Computed properties of Mg2Bi2Te5 (P-3m1)

Mg2Bi2Te5 was built from Pb2Bi2Te5 (P-3m1) by replacing Pb by Mg.

The geometry is from rVV10 (our DFT code, 420 eV cutoff) under symmetry constraints. Values from r2SCAN+rVV10 (our DFT code) follow a separate relaxation.

Computing times, on virtual CPUs of a shared Intel Xeon (Granite Rapids) server
Method | k-points | One run
rVV10 (our DFT code) | 8×8×2 | 36 s on 1 CPU
r2SCAN+rVV10 (our DFT code) | 8×8×2 | 48 s on 2 CPUs
HSE06 (VASP) | 5×5×1 | not given
One run is the wall time to compute the 9-atom cell from scratch, at fixed geometry with those k-points, plus any analysis of its bands, orbitals and charges, which differs between methods.

A machine-learned potential finds that this structure, once disturbed, distorts and gains at least 98 meV per atom. The geometry comes from the rVV10 functional, which tends to make lattice constants too large, by up to about 3%. A review of the runs doubts the band gap from HSE06 (VASP), as the step to a band edge, which was taken from another method's bands, may not hold here.

data_Mg2Bi2Te5
_symmetry_space_group_name_H-M 'P-3m1'
_symmetry_Int_Tables_number 164
_cell_length_a 4.556
_cell_length_b 4.556
_cell_length_c 17.685
_cell_angle_alpha 90
_cell_angle_beta 90
_cell_angle_gamma 120
loop_
_atom_site_label
_atom_site_fract_x
_atom_site_fract_y
_atom_site_fract_z
Te1 0.6667 0.3333 0.406
Te2 0.3333 0.6667 0.2125
Te3 0 0 0
Mg1 0 0 0.3664
Bi1 0.6667 0.3333 0.1148

Mg has 3 Te at 2.72 Å; Bi has 6 Te at 3.15 to 3.32 Å.

Method | Formation energy (eV/atom) | Volume per atom (Å³) | Highest TO phonon at Γ (cm⁻¹)
rVV10 | −0.379 | 35.33 | 276
r2SCAN+rVV10 | n/a | 34.63 | 303

It has no band gap in rVV10.

At 0 K, rVV10 finds a vibration that is very soft or unstable.